Relaxed structures from a DFT study of interstitial Ar in C (Fd-3m)

They can include metastable forms and reference structures, such as a clean host or a free molecule. Learned potentials proposed many of the starting structures, and made any amorphous part.

A periodic cell (ArC128, charge -2), relaxed in r2SCAN with forces of up to 0.20 eV/Å left:
129
Lattice="7.1195 -7.1195 0 7.1195 0 7.1195 0 -7.1195 7.1195" pbc="T T T"
C 6.669 -5.782 1.34
C 4.892 -4.004 1.344
C 3.121 -2.233 1.332
C 1.34 -0.445 1.338
C 7.566 -8.454 2.228
C 5.785 -6.677 2.233
C 4.002 -4.897 2.236
C 2.225 -3.115 2.228
C 6.679 -7.561 3.121
C 4.895 -5.787 3.121
C 8.454 -5.791 3.125
C 3.116 -4.004 3.12
C 6.675 -4.005 3.122
C 1.346 -2.224 3.121
C 4.888 -2.227 3.119
C 3.075 -0.482 3.137
C 7.611 -10.195 4.005
C 9.315 -8.484 4.014
C 5.798 -8.442 4.012
C 4.005 -6.678 4.01
C 7.561 -6.681 4.014
C 2.227 -4.889 4.014
C 5.784 -4.896 4.01
C 3.998 -3.121 4.01
C 10.841 -6.942 4.253
C 6.714 -9.293 4.923
C 4.9 -7.564 4.895
C 8.426 -7.585 4.919
C 3.116 -5.787 4.894
C 6.676 -5.785 4.899
C 1.364 -3.992 4.91
C 4.898 -4.006 4.894
C 8.466 -4.02 4.899
C 3.106 -2.244 4.91
C 6.668 -2.219 4.895
C 4.823 -0.54 4.97
C 10.086 -5.894 5.063
C 7.615 -11.994 5.843
C 9.347 -10.237 5.794
C 5.839 -10.131 5.839
C 4.012 -8.462 5.782
C 11.108 -8.507 5.845
C 7.577 -8.442 5.795
C 2.222 -6.674 5.783
C 5.786 -6.678 5.781
C 4.003 -4.894 5.779
C 7.563 -4.903 5.788
C 5.783 -3.113 5.784
C 9.243 -6.724 5.867
C 10.948 -5.075 5.941
C 6.688 -11.099 6.715
C 4.91 -9.331 6.69
C 8.457 -9.346 6.698
C 3.116 -7.573 6.657
C 6.68 -7.566 6.677
C 10.207 -7.596 6.729
C 1.345 -5.777 6.688
C 4.897 -5.786 6.656
C 8.426 -5.801 6.711
C 11.976 -5.807 6.719
C 3.114 -4.003 6.671
C 6.681 -4.004 6.66
C 10.217 -4.049 6.695
C 4.889 -2.235 6.69
C 8.461 -2.231 6.669
C 6.672 -0.44 6.684
C 9.326 -12.02 7.546
C 11.128 -10.216 7.546
C 3.995 -6.687 7.527
C 5.795 -4.887 7.53
C 7.563 -13.792 7.574
C 5.773 -12.009 7.569
C 4.01 -10.242 7.562
C 7.575 -10.232 7.6
C 2.226 -8.459 7.561
C 5.778 -8.47 7.552
C 9.335 -8.474 7.604
C 12.901 -8.457 7.574
C 7.569 -6.673 7.56
C 11.12 -6.698 7.609
C 9.328 -4.898 7.593
C 7.567 -3.117 7.564
C 4.908 -7.607 8.4
C 3.076 -5.777 8.385
C 6.718 -5.796 8.405
C 4.885 -3.962 8.386
C 8.461 -11.13 8.472
C 10.241 -9.356 8.475
C 6.675 -9.341 8.471
C 8.448 -7.567 8.476
C 12.011 -7.577 8.476
C 10.23 -5.79 8.478
C 8.448 -4.006 8.469
C 6.68 -2.224 8.453
C 11.091 -11.978 9.149
C 5.828 -6.719 9.192
C 9.344 -13.791 9.346
C 12.907 -10.229 9.337
C 4.007 -8.456 9.344
C 7.572 -4.895 9.342
C 7.564 -12.019 9.356
C 9.362 -10.257 9.373
C 5.78 -10.235 9.354
C 11.127 -8.459 9.355
C 7.553 -8.449 9.369
C 9.34 -6.677 9.366
C 4.899 -5.796 9.645
C 10.276 -11.167 10.239
C 12.023 -9.332 10.229
C 10.236 -7.572 10.245
C 6.643 -7.534 10.24
C 8.455 -5.779 10.243
C 6.746 -3.953 10.221
C 8.46 -9.351 10.25
Ar 11.917 -12.762 11.119
C 7.563 -10.238 11.134
C 11.198 -10.228 11.14
C 9.35 -8.465 11.139
C 5.751 -8.449 11.136
C 7.557 -6.64 11.141
C 9.339 -12.052 11.153
C 13.19 -11.681 11.334
C 12.255 -10.852 11.993
C 10.252 -9.366 12.02
C 8.449 -7.562 12.014
C 6.767 -5.711 12.097
C 12.894 -13.779 12.942
C 9.357 -10.253 12.906
C 7.56 -8.452 12.906

A periodic cell (ArC128, charge +1, net moment 1 μB), relaxed in r2SCAN with forces of up to 0.15 eV/Å left:
129
Lattice="7.1195 -7.1195 0 7.1195 0 7.1195 0 -7.1195 7.1195" pbc="T T T"
C 6.677 -5.784 1.347
C 4.896 -4.004 1.347
C 3.129 -2.21 1.349
C 1.353 -0.432 1.348
C 7.576 -8.437 2.233
C 5.786 -6.672 2.236
C 4.007 -4.894 2.236
C 2.241 -3.104 2.233
C 6.676 -7.56 3.125
C 4.898 -5.782 3.125
C 8.453 -5.794 3.137
C 3.121 -4.005 3.126
C 6.677 -4.004 3.127
C 1.317 -2.245 3.128
C 4.887 -2.229 3.137
C 2.973 -0.593 3.211
C 7.593 -10.204 4.011
C 5.786 -8.448 4.014
C 4.008 -6.672 4.015
C 7.552 -6.683 4.026
C 2.23 -4.893 4.014
C 5.786 -4.894 4.015
C 3.996 -3.128 4.027
C 9.243 -8.556 4.052
C 10.679 -7.132 4.456
C 6.666 -9.349 4.907
C 4.899 -7.561 4.903
C 8.387 -7.603 4.946
C 3.12 -5.782 4.903
C 6.676 -5.783 4.904
C 1.331 -4.014 4.907
C 4.899 -4.005 4.903
C 8.469 -4.005 4.897
C 3.079 -2.292 4.946
C 6.676 -2.212 4.897
C 10.072 -5.879 5.067
C 4.807 -0.602 5.056
C 7.555 -12.02 5.791
C 9.322 -10.271 5.818
C 5.778 -10.242 5.791
C 4.01 -8.45 5.793
C 7.526 -8.477 5.819
C 2.229 -6.67 5.793
C 5.785 -6.671 5.792
C 4.007 -4.893 5.791
C 7.574 -4.89 5.783
C 5.789 -3.105 5.783
C 11.091 -8.56 5.901
C 9.235 -6.714 5.905
C 6.704 -3.978 6.645
C 6.667 -11.133 6.685
C 8.437 -9.364 6.706
C 4.895 -9.342 6.685
C 3.126 -7.555 6.682
C 6.665 -7.564 6.693
C 1.339 -5.785 6.685
C 4.91 -5.77 6.669
C 8.431 -5.786 6.713
C 12.004 -5.795 6.691
C 3.117 -4.013 6.692
C 10.246 -4.006 6.675
C 4.894 -2.247 6.71
C 8.473 -2.209 6.671
C 6.676 -0.434 6.673
C 10.198 -7.605 6.756
C 11.131 -10.206 7.549
C 5.827 -4.851 7.504
C 7.568 -13.787 7.574
C 5.78 -12.019 7.576
C 9.35 -12.019 7.585
C 4.011 -10.231 7.574
C 7.552 -10.245 7.588
C 9.321 -8.477 7.615
C 2.239 -8.44 7.574
C 5.777 -8.448 7.587
C 12.908 -8.44 7.567
C 4.019 -6.66 7.568
C 7.588 -6.669 7.552
C 11.114 -6.685 7.591
C 9.359 -4.891 7.568
C 7.589 -3.091 7.553
C 6.783 -5.745 8.361
C 8.5 -3.978 8.44
C 4.936 -3.894 8.355
C 6.704 -2.181 8.44
C 8.458 -11.133 8.475
C 6.667 -9.342 8.476
C 10.237 -9.349 8.476
C 8.449 -7.564 8.479
C 12.018 -7.561 8.468
C 4.907 -7.518 8.47
C 3.164 -5.77 8.466
C 10.239 -5.783 8.468
C 11.22 -11.859 9.192
C 5.933 -6.586 9.205
C 12.947 -10.161 9.312
C 7.638 -4.851 9.313
C 9.354 -13.799 9.396
C 7.565 -12.019 9.361
C 5.78 -10.234 9.361
C 9.35 -10.243 9.362
C 3.999 -8.446 9.398
C 7.553 -8.448 9.365
C 11.127 -8.448 9.356
C 9.349 -6.672 9.356
C 5.349 -5.342 9.786
C 10.282 -11.124 10.231
C 8.458 -9.342 10.248
C 12.03 -9.326 10.231
C 10.24 -7.561 10.245
C 6.67 -7.52 10.237
C 8.474 -5.771 10.233
C 6.79 -3.893 10.202
Ar 11.564 -13.285 10.742
C 13.072 -11.852 11.039
C 9.347 -12.054 11.146
C 7.567 -10.231 11.131
C 11.14 -10.225 11.121
C 9.348 -8.45 11.132
C 5.743 -8.45 11.145
C 7.573 -6.66 11.122
C 12.031 -11.121 11.981
C 10.246 -9.34 12.017
C 8.46 -7.555 12.017
C 6.677 -5.772 11.981
C 12.862 -13.804 12.912
C 11.113 -12.055 12.916
C 9.358 -10.231 12.903
C 7.567 -8.441 12.903

A periodic cell (ArC128, charge +2), relaxed in r2SCAN with forces of up to 0.19 eV/Å left:
129
Lattice="7.1195 -7.1195 0 7.1195 0 7.1195 0 -7.1195 7.1195" pbc="T T T"
C 6.67 -5.774 1.324
C 4.889 -3.992 1.333
C 3.1 -2.203 1.341
C 1.322 -0.433 1.326
C 7.554 -8.448 2.217
C 5.779 -6.666 2.211
C 4.004 -4.888 2.212
C 2.222 -3.107 2.215
C 6.67 -7.553 3.102
C 4.895 -5.776 3.1
C 8.449 -5.776 3.099
C 3.119 -3.997 3.099
C 6.671 -3.997 3.098
C 1.335 -2.216 3.101
C 4.894 -2.221 3.098
C 3.112 -0.441 3.094
C 7.581 -10.251 3.982
C 5.776 -8.435 3.996
C 9.345 -8.447 3.987
C 4.002 -6.662 3.987
C 7.562 -6.665 3.988
C 2.237 -4.894 3.981
C 5.782 -4.886 3.987
C 4.005 -3.108 3.988
C 6.66 -9.34 4.871
C 8.458 -7.556 4.87
C 4.887 -7.542 4.884
C 3.117 -5.775 4.877
C 6.672 -5.776 4.875
C 10.233 -5.745 4.887
C 1.348 -4.004 4.874
C 4.895 -3.997 4.876
C 8.435 -3.985 4.888
C 3.118 -2.218 4.874
C 6.671 -2.22 4.878
C 4.904 -0.45 4.87
C 7.572 -12.007 5.757
C 9.349 -10.23 5.762
C 7.567 -8.453 5.756
C 3.973 -8.394 5.793
C 11.127 -8.449 5.764
C 2.216 -6.656 5.768
C 5.783 -6.664 5.763
C 9.351 -6.664 5.76
C 4.004 -4.886 5.764
C 7.557 -4.887 5.765
C 5.78 -3.108 5.766
C 5.781 -10.135 5.867
C 8.458 -9.343 6.646
C 6.678 -7.564 6.64
C 10.242 -7.556 6.649
C 4.895 -5.778 6.649
C 8.459 -5.777 6.645
C 6.666 -11.117 6.666
C 4.87 -9.274 6.72
C 3.097 -7.533 6.67
C 1.329 -5.772 6.658
C 12.01 -5.753 6.676
C 3.116 -3.999 6.652
C 6.672 -3.997 6.652
C 10.154 -3.969 6.749
C 4.894 -2.219 6.656
C 8.422 -2.2 6.678
C 6.664 -0.431 6.662
C 9.335 -12.003 7.539
C 7.564 -10.231 7.54
C 11.123 -10.228 7.541
C 9.349 -8.451 7.535
C 5.785 -8.441 7.55
C 3.999 -6.667 7.537
C 7.582 -6.684 7.513
C 11.124 -6.668 7.548
C 5.793 -4.897 7.528
C 7.553 -13.78 7.551
C 5.781 -12 7.561
C 3.977 -10.203 7.597
C 2.207 -8.434 7.562
C 12.894 -8.448 7.55
C 9.321 -4.885 7.566
C 7.551 -3.108 7.552
C 8.445 -11.119 8.43
C 6.675 -9.349 8.43
C 10.236 -9.339 8.431
C 4.896 -7.593 8.398
C 8.467 -7.569 8.421
C 12.014 -7.556 8.439
C 3.1 -5.787 8.415
C 6.708 -5.804 8.381
C 10.24 -5.777 8.436
C 4.901 -4.01 8.417
C 8.474 -3.999 8.417
C 6.668 -2.22 8.446
C 5.833 -6.774 9.217
C 7.652 -4.915 9.246
C 9.337 -13.784 9.329
C 7.559 -12.005 9.329
C 11.114 -12.029 9.254
C 12.911 -10.257 9.329
C 5.782 -10.228 9.33
C 9.322 -10.217 9.312
C 4.002 -8.45 9.328
C 7.576 -8.471 9.308
C 11.117 -8.442 9.325
C 9.365 -6.681 9.312
C 4.95 -5.988 10.034
C 6.834 -4.052 10.116
C 10.163 -11.09 10.21
C 8.444 -9.336 10.213
C 11.996 -9.308 10.246
C 6.702 -7.608 10.189
C 10.233 -7.553 10.216
C 8.502 -5.801 10.193
C 6.211 -5.227 10.833
C 11.151 -13.816 11.09
C 9.322 -11.992 11.113
C 7.554 -10.225 11.107
C 5.791 -8.461 11.099
C 9.303 -8.412 11.109
C 7.628 -6.733 11.087
Ar 12.059 -11.576 11.164
C 10.946 -10.015 11.166
C 10.126 -9.228 12.044
C 8.458 -7.563 11.999
C 6.777 -5.87 11.992
C 11.743 -10.77 12.425
C 12.897 -13.783 12.871
C 9.288 -10.199 12.92
C 7.546 -8.44 12.891
C 11.022 -11.949 13.05

A periodic cell (ArC128, charge +1, net moment 1 μB), relaxed in r2SCAN with forces of up to 0.25 eV/Å left:
129
Lattice="7.1195 -7.1195 0 7.1195 0 7.1195 0 -7.1195 7.1195" pbc="T T T"
C 6.675 -5.793 1.338
C 4.896 -4.012 1.336
C 3.115 -2.233 1.339
C 1.326 -0.462 1.343
C 7.534 -8.5 2.216
C 5.776 -6.678 2.221
C 4.004 -4.902 2.221
C 2.229 -3.131 2.219
C 6.639 -7.573 3.117
C 4.889 -5.787 3.113
C 8.456 -5.793 3.111
C 3.12 -4.017 3.111
C 6.676 -4.012 3.109
C 1.335 -2.265 3.114
C 4.895 -2.232 3.11
C 3.115 -0.453 3.111
C 9.337 -8.467 3.996
C 3.988 -6.654 4.018
C 7.559 -6.69 3.996
C 2.245 -4.913 4.013
C 5.784 -4.902 3.994
C 4.003 -3.123 3.995
C 7.66 -10.306 4.074
C 5.71 -8.332 4.108
C 6.669 -9.352 4.937
C 8.451 -7.578 4.887
C 3.115 -5.786 4.9
C 6.674 -5.797 4.881
C 10.241 -5.787 4.887
C 1.386 -4.03 4.945
C 4.895 -4.013 4.879
C 8.46 -4.011 4.883
C 3.113 -2.234 4.883
C 6.677 -2.231 4.879
C 4.897 -0.449 4.883
C 4.869 -7.502 4.964
C 7.578 -12.036 5.816
C 5.781 -10.24 5.817
C 9.355 -10.245 5.793
C 7.565 -8.461 5.792
C 11.118 -8.456 5.759
C 3.982 -8.441 5.828
C 2.222 -6.678 5.796
C 5.78 -6.667 5.798
C 9.345 -6.683 5.773
C 4.003 -4.9 5.774
C 7.574 -4.913 5.753
C 5.785 -3.123 5.753
C 4.897 -5.81 6.647
C 6.693 -4.028 6.613
C 4.885 -2.222 6.628
C 8.476 -2.233 6.647
C 6.68 -11.137 6.691
C 8.458 -9.354 6.678
C 4.889 -9.345 6.695
C 3.105 -7.56 6.701
C 6.675 -7.571 6.678
C 10.235 -7.572 6.662
C 1.342 -5.797 6.697
C 8.459 -5.796 6.662
C 12.018 -5.795 6.678
C 3.102 -4.008 6.654
C 10.233 -4.011 6.679
C 6.673 -0.439 6.654
C 11.088 -10.24 7.496
C 12.903 -8.426 7.496
C 5.786 -4.957 7.476
C 7.622 -3.122 7.474
C 7.56 -13.806 7.572
C 5.784 -12.024 7.571
C 9.349 -12.018 7.572
C 4.001 -10.241 7.572
C 7.566 -10.242 7.571
C 2.22 -8.464 7.571
C 5.784 -8.459 7.572
C 9.345 -8.461 7.558
C 4.006 -6.676 7.572
C 7.568 -6.687 7.557
C 11.122 -6.682 7.557
C 9.349 -4.908 7.556
C 4.858 -4.073 8.257
C 6.737 -2.197 8.256
C 10.23 -9.354 8.448
C 8.457 -7.575 8.449
C 12.018 -7.566 8.447
C 6.679 -5.805 8.44
C 10.238 -5.794 8.45
C 8.47 -4.015 8.439
C 8.457 -11.13 8.458
C 6.676 -9.351 8.456
C 4.896 -7.57 8.458
C 3.125 -5.781 8.464
C 5.892 -3.232 8.699
C 9.344 -13.801 9.347
C 7.565 -12.022 9.344
C 11.16 -11.991 9.338
C 5.784 -10.241 9.342
C 9.34 -10.233 9.342
C 4.004 -8.461 9.344
C 7.563 -8.461 9.341
C 11.067 -8.404 9.338
C 5.793 -6.686 9.338
C 9.344 -6.684 9.341
C 7.624 -4.962 9.336
C 10.236 -11.094 10.238
Ar 12.839 -10.172 10.173
C 8.45 -9.345 10.232
C 6.681 -7.575 10.232
C 10.196 -7.532 10.235
C 4.929 -5.792 10.234
C 8.495 -5.831 10.23
C 6.946 -4.282 10.422
C 11.718 -9.051 10.468
C 11.128 -13.795 11.116
C 9.351 -12.017 11.116
C 7.565 -10.241 11.114
C 5.784 -8.461 11.114
C 9.316 -8.446 11.137
C 7.576 -6.701 11.132
C 12.967 -12.117 11.193
C 10.995 -10.168 11.227
C 8.45 -7.569 12.02
C 12.013 -11.127 12.057
C 10.166 -9.326 12.083
C 6.694 -5.842 12.064
C 12.906 -13.813 12.912
C 11.121 -12.023 12.913
C 9.329 -10.237 12.916
C 7.564 -8.461 12.893

A periodic cell (ArC128), relaxed in r2SCAN with forces of up to 0.21 eV/Å left:
129
Lattice="7.1195 -7.1195 0 7.1195 0 7.1195 0 -7.1195 7.1195" pbc="T T T"
C 6.676 -5.783 1.323
C 4.922 -4.024 1.312
C 3.132 -2.269 1.282
C 1.27 -0.435 1.278
C 7.526 -8.466 2.203
C 5.781 -6.673 2.213
C 4.016 -4.896 2.208
C 2.229 -3.116 2.22
C 5 -2.332 3.031
C 6.656 -7.565 3.104
C 9.595 -7.558 3.112
C 4.899 -5.783 3.104
C 8.389 -5.738 3.092
C 3.127 -4.005 3.096
C 6.699 -4.017 3.1
C 1.271 -2.272 3.116
C 7.55 -10.252 3.991
C 5.782 -8.457 3.996
C 9.152 -8.505 4.045
C 4.013 -6.675 3.995
C 7.524 -6.664 4.005
C 2.243 -4.891 3.994
C 5.786 -4.891 3.994
C 4.02 -3.109 3.958
C 3.117 -2.187 4.847
C 6.676 -9.346 4.887
C 4.899 -7.566 4.887
C 8.389 -7.577 4.932
C 3.13 -5.784 4.885
C 6.662 -5.779 4.892
C 10.251 -5.742 4.927
C 1.355 -3.999 4.882
C 4.901 -3.996 4.879
C 8.467 -4.006 4.886
C 6.699 -2.227 4.885
C 5.001 -0.372 4.992
C 7.603 -12.007 5.783
C 5.8 -10.234 5.773
C 9.367 -10.223 5.763
C 4.016 -8.461 5.773
C 7.549 -8.451 5.793
C 11.14 -8.418 5.769
C 2.243 -6.675 5.779
C 5.786 -6.677 5.779
C 9.349 -6.682 5.775
C 4.014 -4.894 5.776
C 7.569 -4.895 5.775
C 5.792 -3.11 5.77
C 4.922 -9.357 6.644
C 6.7 -11.125 6.665
C 8.474 -9.343 6.659
C 3.127 -7.573 6.665
C 6.7 -7.571 6.652
C 10.247 -7.557 6.665
C 1.355 -5.788 6.671
C 4.901 -5.791 6.674
C 8.466 -5.784 6.663
C 12.042 -5.772 6.685
C 3.131 -4.004 6.664
C 6.681 -4.005 6.665
C 10.251 -4.005 6.664
C 4.901 -2.22 6.656
C 8.466 -2.227 6.666
C 6.701 -0.44 6.677
C 7.549 -13.798 7.537
C 4.016 -10.268 7.521
C 7.602 -10.243 7.547
C 5.858 -8.471 7.496
C 12.906 -8.454 7.55
C 5.8 -12.016 7.557
C 9.368 -12.026 7.566
C 11.134 -10.236 7.554
C 9.362 -8.454 7.55
C 2.229 -8.45 7.554
C 4.02 -6.712 7.561
C 7.584 -6.678 7.552
C 11.136 -6.669 7.557
C 5.792 -4.901 7.56
C 9.356 -4.895 7.554
C 7.569 -3.116 7.555
C 4.999 -7.639 8.337
C 8.475 -11.132 8.447
C 6.727 -9.363 8.426
C 10.248 -9.345 8.444
C 8.478 -7.567 8.442
C 12.019 -7.565 8.443
C 6.699 -5.785 8.444
C 10.247 -5.784 8.444
C 8.466 -4.005 8.444
C 6.662 -2.232 8.438
C 3.117 -5.823 8.483
C 4.902 -4.014 8.45
C 4.245 -8.733 9.057
C 9.151 -13.745 9.284
C 7.548 -11.996 9.338
C 5.859 -10.293 9.318
C 9.362 -10.239 9.334
C 12.906 -10.239 9.337
C 7.596 -8.461 9.328
C 11.132 -8.455 9.334
C 5.839 -6.68 9.339
C 9.359 -6.674 9.333
C 7.583 -4.893 9.337
C 11.14 -12.02 9.371
C 10.246 -11.125 10.232
C 8.478 -9.348 10.223
C 12.019 -9.346 10.225
Ar 3.933 -7.563 10.225
C 6.721 -7.565 10.225
C 10.246 -7.565 10.224
C 8.478 -5.782 10.226
C 6.701 -3.993 10.231
C 5.001 -5.678 10.299
C 9.348 -12.015 11.108
C 12.979 -11.956 11.131
C 7.584 -10.237 11.112
C 11.136 -10.234 11.12
C 5.838 -8.451 11.11
C 9.36 -8.456 11.116
C 7.596 -6.669 11.121
C 11.368 -13.515 11.393
C 12.041 -11.105 12.017
C 10.248 -9.346 12.005
C 8.478 -7.564 12.008
C 6.728 -5.766 12.023
C 11.136 -11.982 12.928
C 9.355 -10.235 12.894
C 7.583 -8.453 12.897
C 12.979 -13.778 12.953

A periodic cell (ArC128, charge -1, net moment 1 μB), relaxed in r2SCAN with forces of up to 0.17 eV/Å left:
129
Lattice="7.1195 -7.1195 0 7.1195 0 7.1195 0 -7.1195 7.1195" pbc="T T T"
C 6.71 -5.782 1.334
C 3.115 -2.225 1.342
C 1.347 -0.448 1.334
C 4.989 -3.896 1.411
C 7.571 -8.455 2.224
C 5.821 -6.662 2.214
C 2.217 -3.113 2.22
C 4.239 -4.613 2.504
C 6.687 -7.561 3.113
C 8.467 -5.782 3.119
C 6.718 -3.984 3.132
C 1.338 -2.222 3.116
C 4.909 -2.202 3.127
C 3.117 -0.444 3.115
C 4.988 -5.705 3.224
C 3.118 -3.964 3.155
C 7.557 -10.23 4.005
C 9.342 -8.452 4.005
C 5.781 -8.447 3.998
C 7.571 -6.671 4.007
C 4.011 -6.639 3.994
C 2.216 -4.898 4.005
C 4.003 -3.081 4.036
C 5.846 -4.876 4.063
C 6.67 -9.342 4.894
C 4.89 -7.556 4.884
C 8.457 -7.565 4.894
C 3.116 -5.776 4.891
C 6.687 -5.777 4.905
C 10.235 -5.79 4.896
C 1.338 -4 4.895
C 4.908 -3.991 4.914
C 8.463 -4.007 4.901
C 3.12 -2.223 4.894
C 6.689 -2.223 4.894
C 4.909 -0.456 4.874
C 7.572 -12.013 5.781
C 5.782 -10.239 5.791
C 9.342 -10.232 5.785
C 4.005 -8.454 5.783
C 7.556 -8.454 5.783
C 11.122 -8.484 5.753
C 2.231 -6.67 5.779
C 5.775 -6.674 5.779
C 9.336 -6.666 5.784
C 4.005 -4.888 5.787
C 7.535 -4.899 5.763
C 5.788 -3.116 5.785
C 10.238 -7.6 6.635
C 12.108 -5.861 6.564
C 8.374 -5.773 6.623
C 6.688 -11.124 6.676
C 4.891 -9.353 6.681
C 8.457 -9.342 6.673
C 3.118 -7.564 6.671
C 6.649 -7.573 6.664
C 1.346 -5.784 6.67
C 4.89 -5.783 6.673
C 3.118 -4.002 6.674
C 6.664 -4.003 6.673
C 10.238 -4.039 6.712
C 4.91 -2.243 6.66
C 8.464 -2.229 6.678
C 6.718 -0.462 6.655
C 11.362 -6.954 7.283
C 12.967 -8.512 7.548
C 9.117 -4.859 7.528
C 7.586 -13.798 7.559
C 5.82 -12.023 7.574
C 9.349 -12.011 7.562
C 4.011 -10.241 7.598
C 7.572 -10.229 7.565
C 11.125 -10.233 7.559
C 2.232 -8.457 7.565
C 5.776 -8.458 7.563
C 9.337 -8.452 7.57
C 4.002 -6.675 7.563
C 7.512 -6.686 7.55
C 5.77 -4.892 7.564
C 7.537 -3.093 7.57
C 10.235 -9.34 8.448
C 12.111 -7.671 8.377
C 9.528 -5.79 8.445
C 8.376 -3.953 8.445
C 6.689 -2.235 8.447
C 8.466 -11.119 8.454
C 6.688 -9.332 8.461
C 4.89 -7.564 8.454
C 8.375 -7.613 8.463
C 3.117 -5.782 8.454
C 6.651 -5.783 8.454
Ar 11.046 -5.783 8.452
C 4.889 -4 8.454
C 9.349 -13.794 9.345
C 7.586 -12.008 9.349
C 11.123 -12.011 9.345
C 9.35 -10.228 9.343
C 12.896 -10.227 9.345
C 4.005 -8.451 9.348
C 7.535 -8.473 9.337
C 11.131 -8.443 9.309
C 5.771 -6.672 9.344
C 5.845 -10.174 9.36
C 9.118 -6.706 9.378
C 7.514 -4.879 9.357
C 10.238 -11.12 10.235
C 8.462 -9.336 10.228
C 12.01 -9.333 10.227
C 6.664 -7.563 10.234
C 10.238 -7.527 10.197
C 4.89 -5.783 10.236
C 6.65 -3.992 10.243
C 8.376 -5.792 10.283
C 11.124 -13.797 11.122
C 9.351 -12.013 11.129
C 12.896 -12.012 11.129
C 7.592 -10.224 11.132
C 11.123 -10.231 11.126
C 5.788 -8.45 11.122
C 9.357 -8.438 11.108
C 7.537 -6.666 11.144
C 12.01 -11.129 12.024
C 10.236 -9.342 12.014
C 8.464 -7.558 12.007
C 6.689 -5.789 12.002
C 12.966 -13.808 12.844
C 11.13 -12.046 12.913
C 9.358 -10.248 12.919
C 7.593 -8.461 12.895

A periodic cell (ArC128, charge +2), relaxed in r2SCAN with forces of up to 0.16 eV/Å left:
129
Lattice="7.1195 -7.1195 0 7.1195 0 7.1195 0 -7.1195 7.1195" pbc="T T T"
Ar 6.758 -6.732 0.442
C 4.776 -3.93 1.331
C 3.102 -2.231 1.325
C 1.547 -0.466 1.413
C 6.493 -5.217 1.905
C 7.569 -8.412 2.206
C 3.93 -4.886 2.239
C 2.195 -3.111 2.218
C 5.718 -6.58 2.375
C 6.42 -4.095 3.03
C 6.667 -7.534 3.128
C 8.556 -5.858 3.1
C 3.065 -4.002 3.122
C 1.319 -2.219 3.111
C 4.856 -2.221 3.11
C 4.775 -5.792 3.198
C 3.185 -0.482 3.151
C 7.551 -10.237 4.009
C 5.778 -8.455 4.004
C 9.338 -8.461 4.005
C 3.943 -6.7 4.027
C 7.574 -6.672 3.994
C 2.194 -4.907 4.013
C 5.674 -4.905 4.043
C 3.967 -3.119 4.005
C 8.431 -4.042 4.85
C 6.642 -2.309 4.816
C 4.841 -0.471 4.848
C 6.668 -9.348 4.896
C 4.882 -7.576 4.892
C 8.451 -7.568 4.893
C 3.1 -5.8 4.895
C 6.659 -5.784 4.878
C 10.235 -5.798 4.894
C 1.32 -4.014 4.907
C 4.855 -4.015 4.904
C 3.082 -2.236 4.889
C 7.565 -12.038 5.831
C 5.779 -10.241 5.789
C 9.337 -10.238 5.785
C 4.005 -8.471 5.774
C 7.558 -8.461 5.782
C 11.082 -8.473 5.772
C 2.253 -6.694 5.775
C 5.784 -6.687 5.771
C 9.332 -6.68 5.782
C 4.009 -4.904 5.776
C 7.549 -4.909 5.764
C 5.758 -3.151 5.764
C 6.443 -0.719 6.399
C 3.183 -3.977 6.642
C 6.667 -11.118 6.711
C 4.883 -9.353 6.669
C 8.449 -9.351 6.676
C 3.143 -7.581 6.664
C 6.67 -7.577 6.668
C 10.211 -7.573 6.671
C 4.912 -5.795 6.662
C 8.437 -5.794 6.665
C 11.968 -5.774 6.704
C 1.536 -5.713 6.654
C 6.669 -4.018 6.659
C 10.197 -4.008 6.661
C 4.837 -2.28 6.653
C 8.442 -2.24 6.663
C 9.516 -11.93 7.505
C 3.945 -10.218 7.544
C 12.799 -8.567 7.523
C 7.554 -3.123 7.549
C 7.574 -10.251 7.572
C 11.128 -10.244 7.556
C 2.257 -8.469 7.552
C 5.784 -8.473 7.558
C 9.332 -8.464 7.565
C 4.047 -6.689 7.556
C 7.553 -6.687 7.558
C 11.081 -6.671 7.573
C 5.792 -4.903 7.556
C 9.312 -4.9 7.556
C 5.724 -11.877 7.664
C 8.265 -13.444 7.912
C 8.555 -11.144 8.387
C 10.234 -9.353 8.447
C 8.437 -7.581 8.45
C 6.675 -5.794 8.45
C 4.918 -4.003 8.45
C 8.434 -4.008 8.449
C 6.673 -2.221 8.425
C 6.659 -9.367 8.46
C 4.913 -7.583 8.451
C 11.958 -7.542 8.472
C 3.229 -5.783 8.463
C 10.191 -5.785 8.459
C 7.93 -12.4 8.963
C 9.358 -10.258 9.335
C 5.674 -10.202 9.338
C 12.909 -10.227 9.343
C 4.009 -8.468 9.342
C 7.548 -8.48 9.335
C 5.793 -6.688 9.341
C 9.313 -6.689 9.344
C 7.553 -4.902 9.343
C 9.519 -13.859 9.435
C 11.175 -12.011 9.354
C 11.104 -8.458 9.354
C 10.254 -11.135 10.229
C 8.429 -9.395 10.203
C 12.014 -9.343 10.233
C 6.669 -7.587 10.227
C 10.196 -7.585 10.238
C 4.92 -5.795 10.243
C 8.435 -5.797 10.236
C 6.676 -4.007 10.236
C 7.526 -10.34 11.024
C 11.131 -13.807 11.122
C 9.359 -12.03 11.106
C 12.911 -12.02 11.135
C 11.126 -10.243 11.123
C 5.759 -8.481 11.094
C 9.317 -8.49 11.114
C 7.552 -6.694 11.121
C 12.015 -11.133 12.021
C 10.223 -9.36 12.003
C 8.441 -7.582 12.002
C 6.672 -5.818 12.024
C 12.807 -13.838 12.804
C 7.557 -8.53 12.833
C 11.106 -12.011 12.907
C 9.318 -10.25 12.874
